Crystal record: Cu2InAlO5 (P63/mmc)

This crystal was derived from Zn2InAlO5 (P63mc; itself made from Zn2In2O5 by substitution) by replacing Zn by Cu.

r2SCAN: meta-GGA DFT (our DFT code), gave the structure
PBEsol: plane-wave DFT (our DFT code), relaxed for itself
MACE-MPA-0: machine-learned potential, relaxed for itself

Computing times, on virtual CPUs of a shared Intel Xeon (Granite Rapids) server
Method | k-points | One run
r2SCAN (our DFT code) | 10×10×1 | 2 min on 4 CPUs
r2SCAN (VASP) | 10×10×1 | not given
PBEsol (our DFT code) | 10×10×1 | 2.7 min on 1 CPU
r2SCAN+D4 (our DFT code) | 10×10×1 | 2.4 min on 2 CPUs
MACE-MPA-0 | n/a | under 1 s on 1 CPU
One run is the wall time to compute the 18-atom cell from scratch, at fixed geometry with those k-points, plus any analysis of its bands, orbitals and charges, which differs between methods.

r2SCAN tends to overstate a metal's moments. r2SCAN often misses the gap of magnetic compounds like this one. The density of states is a broadened average over interpolated bands, and can be 20% or more from the value at the Fermi level itself. The spins were started parallel, and another order may lie lower.

Property | Method and value
Formation energy (eV/atom) | r2SCAN gives −1.606, PBEsol gives −1.432, MACE-MPA-0 gives −1.546
Spin moment per atom (μB) | r2SCAN gives 0.22, PBEsol gives 0.21
Volume per atom (Å³) | r2SCAN gives 11.22, PBEsol gives 11.20, MACE-MPA-0 gives 11.62
Bulk modulus (GPa) | MACE-MPA-0 gives 147
Density of states within 0.4 eV of E_F (states/eV per atom) | r2SCAN gives 0.35, PBEsol gives 0.56

It has no band gap in r2SCAN, and the states at the Fermi level are mainly Cu d and O p.

At 0 K, MACE-MPA-0 finds no imaginary vibration in a supercell of 72 atoms.

Hexagonal, P63/mmc (No. 194), with a = 3.313 Å, c = 21.250 Å
O 4f (2/3, 1/3, 0.1641), 4f (1/3, 2/3, 0.0503), 2c (1/3, 2/3, 1/4)
Al 2d (2/3, 1/3, 1/4)
Cu 4f (1/3, 2/3, 0.1412)
In 2a (0, 0, 0)